Relaxed structures: Mg

In pure Mg, every Mg atom was replaced by Y, Cd or Os. Each began in the structure of Mg, and the atoms and the lattice relaxed within its symmetry.

Y (P63/mmc), relaxed in LDA (Quantum ESPRESSO):
{"group": "P6_3/mmc", "cell": {"a": 3.537, "c": 5.527}, "sites": [["Y", "2c", "1/3", "2/3", 0.25]]}

Cd (P63/mmc), relaxed in LDA (Quantum ESPRESSO):
{"group": "P6_3/mmc", "cell": {"a": 2.931, "c": 5.23}, "sites": [["Cd", "2c", "1/3", "2/3", 0.25]]}

Os (P63/mmc), relaxed in LDA (Quantum ESPRESSO):
{"group": "P6_3/mmc", "cell": {"a": 2.715, "c": 4.29}, "sites": [["Os", "2c", "1/3", "2/3", 0.25]]}
